Relaxed structures: Ce2Si7

In Ce2Si7, one Si atom in 28 (4-fold site) was replaced by Ga, In or Sn. All runs used one cell of 36 atoms, in which the atoms and the lattice relaxed.

Ce2Si7 (Cmmm), relaxed in r2SCAN:
{"group": "Cmmm", "cell": {"a": 7.057, "b": 9.91, "c": 4.441}, "sites": [["Ce", "4i", 0, 0.2953, 0], ["Si", "2c", 0, 0.5, 0.5], ["Si", "4g", 0.1796, 0, 0], ["Si", "8q", 0.1904, 0.1312, 0.5]]}

Ce2Si7 (Cmmm), relaxed in PBEsol:
{"group": "Cmmm", "cell": {"a": 6.973, "b": 9.882, "c": 4.395}, "sites": [["Ce", "4i", 0, 0.2949, 0], ["Si", "2c", 0, 0.5, 0.5], ["Si", "4g", 0.1819, 0, 0], ["Si", "8q", 0.1884, 0.1325, 0.5]]}

Ga substituting for Si (4-fold site) in Ce2Si7 (Cmmm), 1 in 28, relaxed in r2SCAN:
{"group": "Fmmm", "cell": {"a": 8.892, "b": 14.125, "c": 19.869}, "sites": [["Ce", "16j", 0.25, 0.25, 0.1479], ["Ce", "16n", 0.2472, 0, 0.3961], ["Ga", "4a", 0, 0, 0], ["Si", "4b", 0, 0, 0.5], ["Si", "8c", 0, 0.25, 0.25], ["Si", "16k", 0.25, 0.0898, 0.25], ["Si", "16m", 0, 0.0953, 0.1841], ["Si", "16m", 0, 0.096, 0.3155], ["Si", "16m", 0, 0.1539, 0.4347], ["Si", "16m", 0, 0.1575, 0.0668], ["Si", "16o", 0.2462, 0.159, 0]]}

Ga substituting for Si (4-fold site) in Ce2Si7 (Cmmm), 1 in 28, relaxed in PBEsol:
{"group": "Fmmm", "cell": {"a": 8.8, "b": 13.961, "c": 19.803}, "sites": [["Ce", "16j", 0.25, 0.25, 0.1477], ["Ce", "16n", 0.2472, 0, 0.396], ["Ga", "4a", 0, 0, 0], ["Si", "4b", 0, 0, 0.5], ["Si", "8c", 0, 0.25, 0.25], ["Si", "16k", 0.25, 0.0908, 0.25], ["Si", "16m", 0, 0.0941, 0.1834], ["Si", "16m", 0, 0.0948, 0.316], ["Si", "16m", 0, 0.1551, 0.4339], ["Si", "16m", 0, 0.1582, 0.0672], ["Si", "16o", 0.2476, 0.1582, 0]]}

In substituting for Si (4-fold site) in Ce2Si7 (Cmmm), 1 in 28, relaxed in r2SCAN:
{"group": "Fmmm", "cell": {"a": 8.943, "b": 14.237, "c": 19.89}, "sites": [["Ce", "16j", 0.25, 0.25, 0.1485], ["Ce", "16n", 0.241, 0, 0.3941], ["In", "4a", 0, 0, 0], ["Si", "4b", 0, 0, 0.5], ["Si", "8c", 0, 0.25, 0.25], ["Si", "16k", 0.25, 0.0895, 0.25], ["Si", "16m", 0, 0.0955, 0.1835], ["Si", "16m", 0, 0.0974, 0.3146], ["Si", "16m", 0, 0.1521, 0.4344], ["Si", "16m", 0, 0.1647, 0.0683], ["Si", "16o", 0.2444, 0.1593, 0]]}

In substituting for Si (4-fold site) in Ce2Si7 (Cmmm), 1 in 28, relaxed in PBEsol:
{"group": "Fmmm", "cell": {"a": 8.846, "b": 14.065, "c": 19.826}, "sites": [["Ce", "16j", 0.25, 0.25, 0.1483], ["Ce", "16n", 0.2416, 0, 0.3941], ["In", "4a", 0, 0, 0], ["Si", "4b", 0, 0, 0.5], ["Si", "8c", 0, 0.25, 0.25], ["Si", "16k", 0.25, 0.0906, 0.25], ["Si", "16m", 0, 0.0942, 0.1827], ["Si", "16m", 0, 0.0958, 0.315], ["Si", "16m", 0, 0.1529, 0.4335], ["Si", "16m", 0, 0.1649, 0.0683], ["Si", "16o", 0.2471, 0.1586, 0]]}

Sn substituting for Si (4-fold site) in Ce2Si7 (Cmmm), 1 in 28, relaxed in r2SCAN:
{"group": "Fmmm", "cell": {"a": 8.945, "b": 14.279, "c": 19.853}, "sites": [["Ce", "16j", 0.25, 0.25, 0.1485], ["Ce", "16n", 0.2416, 0, 0.3948], ["Si", "4b", 0, 0, 0.5], ["Si", "8c", 0, 0.25, 0.25], ["Si", "16k", 0.25, 0.0894, 0.25], ["Si", "16m", 0, 0.0956, 0.1835], ["Si", "16m", 0, 0.0971, 0.3145], ["Si", "16m", 0, 0.1519, 0.4342], ["Si", "16m", 0, 0.1659, 0.0678], ["Si", "16o", 0.2464, 0.1603, 0], ["Sn", "4a", 0, 0, 0]]}

Sn substituting for Si (4-fold site) in Ce2Si7 (Cmmm), 1 in 28, relaxed in PBEsol:
{"group": "Fmmm", "cell": {"a": 8.849, "b": 14.098, "c": 19.798}, "sites": [["Ce", "16j", 0.25, 0.25, 0.1483], ["Ce", "16n", 0.2423, 0, 0.3948], ["Si", "4b", 0, 0, 0.5], ["Si", "8c", 0, 0.25, 0.25], ["Si", "16k", 0.25, 0.0905, 0.25], ["Si", "16m", 0, 0.0943, 0.1828], ["Si", "16m", 0, 0.0954, 0.3148], ["Si", "16m", 0, 0.1525, 0.4332], ["Si", "16m", 0, 0.1662, 0.068], ["Si", "16o", 0.2486, 0.1594, 0], ["Sn", "4a", 0, 0, 0]]}
